Relaxed structures: Mn2AsCl

In Mn2AsCl, every As atom was replaced by P, Sb or Bi. Each began in the structure of Mn2AsCl, and the atoms and the lattice relaxed within its symmetry.

Mn2PCl (P-6m2), held on the lattice of Mn2AsCl, spin-polarized, relaxed in PBE:
{"group": "P-6m2", "cell": {"a": 3.735, "c": 6.407}, "sites": [["Cl", "1b", 0, 0, 0.5], ["Mn", "2h", "1/3", "2/3", 0.1992], ["P", "1e", "2/3", "1/3", 0]]}
